Computed properties of SrPdS (I41md)

SrPdS was modelled from SrPdTe (I41md) by replacing Te by S.

How was it computed?
Structure relaxed by r2SCAN in the program VASP. Also run on that structure: the hybrid HSE06 (VASP). Relaxed separately: PBEsol (GPAW).

Computing times, on virtual CPUs of a shared Intel Xeon server
Method | k-points | One run
r2SCAN (VASP) | 9×9×9 | not given
r2SCAN (GPAW) | 9×9×9 | 11 min on 8 CPUs
PBEsol (GPAW) | 9×9×9 | 3.8 min on 4 CPUs
HSE06 (VASP) | 5×5×5 | not given
PBEsol0 (VASP) | 4×4×4 | not given
One run is the wall time to compute the 6-atom cell from scratch, at fixed geometry with those k-points, plus any analysis of its bands, orbitals and charges, which differs between methods. Semilocal runs correct the energies, forces and stresses of PBEsol0 (VASP) for a coarse k-mesh, and a single run's time leaves them out.

The formation energy's elemental references include the S8 molecule.

What does the calculation predict?
Property | r2SCAN | HSE06 | PBEsol
Band gap (eV) | 0.37 | 0.91 | 0.11
Formation energy (eV/atom) | −1.381 | n/a | −1.265
Volume per atom (Å³) | 21.58 | n/a | 20.92
Harmonic-mean electron mass (m_e) | 0.140 | n/a | n/a

In r2SCAN the valence edge is mainly Pd d and S p. The hybrid PBEsol0 in the program VASP disagrees on the band gap, giving 1.62 eV. VdW-DF2 in the program VASP disagrees on the volume per atom, giving 23.94 Å³.

What is known of its stability?
At 0 K, the machine-learned potential PET-OMat-S finds no imaginary vibration in a supercell of 24 atoms.

Where are the atoms?
The crystal is tetragonal (I41md). Its primitive cell in JSON:
{"lattice_angstrom": [[0.0, -4.1627, 0.0], [-4.1627, 0.0, 0.0], [2.0814, -2.0814, -7.473]], "species": ["Sr", "Sr", "Pd", "Pd", "S", "S"], "fractional": [[0.0026, 0.9974, 0.9949], [0.7526, 0.7474, 0.4949], [0.4197, 0.5803, 0.1607], [0.1697, 0.3303, 0.6607], [0.5841, 0.4159, 0.8318], [0.3341, 0.1659, 0.3318]]}